Relaxed structures: Zr4SnC2Se

In Zr4SnC2Se, every Zr atom was replaced by Ti or Hf. Each began in the structure of Zr4SnC2Se, and the atoms and the lattice relaxed within its symmetry.

Zr4SnC2Se (P-6m2), relaxed in optB86b-vdW (VASP):
{"group": "P-6m2", "cell": {"a": 3.411, "c": 13.612}, "sites": [["C", "2h", "1/3", "2/3", 0.266], ["Se", "1b", 0, 0, 0.5], ["Sn", "1e", "2/3", "1/3", 0], ["Zr", "2g", 0, 0, 0.1764], ["Zr", "2i", "2/3", "1/3", 0.3569]]}

Zr4SnC2Se (P-6m2), relaxed in TPSS (VASP):
{"group": "P-6m2", "cell": {"a": 3.418, "c": 13.657}, "sites": [["C", "2h", "1/3", "2/3", 0.266], ["Se", "1b", 0, 0, 0.5], ["Sn", "1e", "2/3", "1/3", 0], ["Zr", "2g", 0, 0, 0.1764], ["Zr", "2i", "2/3", "1/3", 0.3567]]}

Zr4SnC2Se (P-6m2), relaxed in MS1 (VASP):
{"group": "P-6m2", "cell": {"a": 3.42, "c": 13.609}, "sites": [["C", "2h", "1/3", "2/3", 0.2661], ["Se", "1b", 0, 0, 0.5], ["Sn", "1e", "2/3", "1/3", 0], ["Zr", "2g", 0, 0, 0.1763], ["Zr", "2i", "2/3", "1/3", 0.3564]]}

Zr4SnC2Se (P-6m2), relaxed in vdW-DF (SIESTA):
{"group": "P-6m2", "cell": {"a": 3.48, "c": 13.817}, "sites": [["C", "2h", "1/3", "2/3", 0.2664], ["Se", "1b", 0, 0, 0.5], ["Sn", "1e", "2/3", "1/3", 0], ["Zr", "2g", 0, 0, 0.1778], ["Zr", "2i", "2/3", "1/3", 0.3551]]}

Ti4SnC2Se (P-6m2), relaxed in optB86b-vdW (VASP):
{"group": "P-6m2", "cell": {"a": 3.208, "c": 12.665}, "sites": [["C", "2h", "1/3", "2/3", 0.2672], ["Se", "1b", 0, 0, 0.5], ["Sn", "1e", "2/3", "1/3", 0], ["Ti", "2g", 0, 0, 0.1821], ["Ti", "2i", "2/3", "1/3", 0.3556]]}

Ti4SnC2Se (P-6m2), relaxed in TPSS (VASP):
{"group": "P-6m2", "cell": {"a": 3.212, "c": 12.681}, "sites": [["C", "2h", "1/3", "2/3", 0.2671], ["Se", "1b", 0, 0, 0.5], ["Sn", "1e", "2/3", "1/3", 0], ["Ti", "2g", 0, 0, 0.1815], ["Ti", "2i", "2/3", "1/3", 0.3555]]}

Ti4SnC2Se (P-6m2), relaxed in HSE06 (our DFT code):
{"group": "P-6m2", "cell": {"a": 3.194, "c": 12.608}, "sites": [["C", "2h", "1/3", "2/3", 0.2675], ["Se", "1b", 0, 0, 0.5], ["Sn", "1e", "2/3", "1/3", 0], ["Ti", "2g", 0, 0, 0.1827], ["Ti", "2i", "2/3", "1/3", 0.3558]]}

Hf4SnC2Se (P-6m2), relaxed in optB86b-vdW (VASP):
{"group": "P-6m2", "cell": {"a": 3.374, "c": 13.414}, "sites": [["C", "2h", "1/3", "2/3", 0.266], ["Hf", "2g", 0, 0, 0.1767], ["Hf", "2i", "2/3", "1/3", 0.3556], ["Se", "1b", 0, 0, 0.5], ["Sn", "1e", "2/3", "1/3", 0]]}

Hf4SnC2Se (P-6m2), relaxed in TPSS (VASP):
{"group": "P-6m2", "cell": {"a": 3.376, "c": 13.449}, "sites": [["C", "2h", "1/3", "2/3", 0.266], ["Hf", "2g", 0, 0, 0.1767], ["Hf", "2i", "2/3", "1/3", 0.3554], ["Se", "1b", 0, 0, 0.5], ["Sn", "1e", "2/3", "1/3", 0]]}

Hf4SnC2Se (P-6m2), relaxed in MS1 (VASP):
{"group": "P-6m2", "cell": {"a": 3.365, "c": 13.371}, "sites": [["C", "2h", "1/3", "2/3", 0.2661], ["Hf", "2g", 0, 0, 0.1769], ["Hf", "2i", "2/3", "1/3", 0.3554], ["Se", "1b", 0, 0, 0.5], ["Sn", "1e", "2/3", "1/3", 0]]}

Hf4SnC2Se (P-6m2), relaxed in vdW-DF (SIESTA):
{"group": "P-6m2", "cell": {"a": 3.441, "c": 13.609}, "sites": [["C", "2h", "1/3", "2/3", 0.2663], ["Hf", "2g", 0, 0, 0.1777], ["Hf", "2i", "2/3", "1/3", 0.3537], ["Se", "1b", 0, 0, 0.5], ["Sn", "1e", "2/3", "1/3", 0]]}

Ti4SnC2Se (P-6m2), held on the lattice of Zr4SnC2Se, relaxed in r2SCAN (our DFT code):
{"group": "P-6m2", "cell": {"a": 3.43, "c": 13.608}, "sites": [["C", "2h", "1/3", "2/3", 0.2757], ["Se", "1b", 0, 0, 0.5], ["Sn", "1e", "2/3", "1/3", 0], ["Ti", "2g", 0, 0, 0.2], ["Ti", "2i", "2/3", "1/3", 0.3581]]}

Ti4SnC2Se (P-6m2), held on the lattice of Zr4SnC2Se, relaxed in PBEsol (our DFT code):
{"group": "P-6m2", "cell": {"a": 3.386, "c": 13.546}, "sites": [["C", "2h", "1/3", "2/3", 0.276], ["Se", "1b", 0, 0, 0.5], ["Sn", "1e", "2/3", "1/3", 0], ["Ti", "2g", 0, 0, 0.1998], ["Ti", "2i", "2/3", "1/3", 0.3586]]}

Ti4SnC2Se (P-6m2), held on the lattice of Zr4SnC2Se, relaxed in optB86b-vdW (VASP):
{"group": "P-6m2", "cell": {"a": 3.411, "c": 13.612}, "sites": [["C", "2h", "1/3", "2/3", 0.2754], ["Se", "1b", 0, 0, 0.5], ["Sn", "1e", "2/3", "1/3", 0], ["Ti", "2g", 0, 0, 0.1991], ["Ti", "2i", "2/3", "1/3", 0.3579]]}

Ti4SnC2Se (P-6m2), held on the lattice of Zr4SnC2Se, relaxed in TPSS (VASP):
{"group": "P-6m2", "cell": {"a": 3.418, "c": 13.657}, "sites": [["C", "2h", "1/3", "2/3", 0.2753], ["Se", "1b", 0, 0, 0.5], ["Sn", "1e", "2/3", "1/3", 0], ["Ti", "2g", 0, 0, 0.1989], ["Ti", "2i", "2/3", "1/3", 0.3579]]}

Ti4SnC2Se (P-6m2), held on the lattice of Zr4SnC2Se, relaxed in HSE06 (our DFT code):
{"group": "P-6m2", "cell": {"a": 3.412, "c": 13.546}, "sites": [["C", "2h", "1/3", "2/3", 0.2767], ["Se", "1b", 0, 0, 0.5], ["Sn", "1e", "2/3", "1/3", 0], ["Ti", "2g", 0, 0, 0.2022], ["Ti", "2i", "2/3", "1/3", 0.3588]]}
